Crystal record: Hf3Zr5O4 (Imm2)

This crystal was modelled from Zr2O (P42/mnm) by replacing 37.5% of the Zr by Hf in an ordered pattern.

How was it computed?
Structure relaxed by r2SCAN in our DFT code. Relaxed separately: the hybrid HSE06 (our DFT code), PBEsol (our DFT code) and the machine-learned potential MACE-MPA-0.

Computing times, on virtual CPUs of a shared AMD EPYC server
Method | k-points | One run
r2SCAN (our DFT code) | 7×7×7 | 3.1 min on 1 CPU
r2SCAN (VASP) | 7×7×7 | not given
PBEsol (our DFT code) | 7×7×7 | 2.4 min on 1 CPU
r2SCAN+D3(BJ)-ATM (our DFT code) | 7×7×7 | 2.1 min on 1 CPU
HSE06 (our DFT code) | 7×7×7 | 2 min on 12 CPUs
MACE-MPA-0 | n/a | under 1 s on 1 CPU
One run is the wall time to compute the 12-atom cell from scratch, at fixed geometry with those k-points, plus any analysis of its bands, orbitals and charges, which differs between methods.

HSE06 tends to make a metal's bands too wide and its moments too large, so a GGA is often nearer to measurement. The density of states is a broadened average over interpolated bands, and can be 20% or more from the value at the Fermi level itself.

What does the calculation predict?
Method | Formation energy (eV/atom) | Volume per atom (Å³) | Density of states within 0.4 eV of E_F (states/eV per atom)
r2SCAN | −1.884 | 15.80 | 0.48
HSE06 | −1.794 | 15.69 | 0.37
PBEsol | −1.831 | 15.42 | 0.52
MACE-MPA-0 | −1.850 | 16.03 | n/a

It has no band gap in r2SCAN, and the states at the Fermi level are mainly Zr d and Hf d. It has none in HSE06 either.

What is known of its stability?
At 0 K, PBEsol finds a vibration that is very soft or unstable.

Where are the atoms?
data_Hf3Zr5O4
_symmetry_space_group_name_H-M 'Imm2'
_symmetry_Int_Tables_number 44
_cell_length_a 6.554
_cell_length_b 7.661
_cell_length_c 7.552
_cell_angle_alpha 90
_cell_angle_beta 90
_cell_angle_gamma 90
loop_
_atom_site_label
_atom_site_fract_x
_atom_site_fract_y
_atom_site_fract_z
O1 0.2473 0 0.2516
O2 0 0 0.75
O3 0 0.5 0.2462
Zr1 0.2497 0.2881 0.2501
Hf1 0 0 0.4616
Hf2 0.5 0 0.4602
Hf3 0 0 0.0394
Zr2 0.5 0 0.0389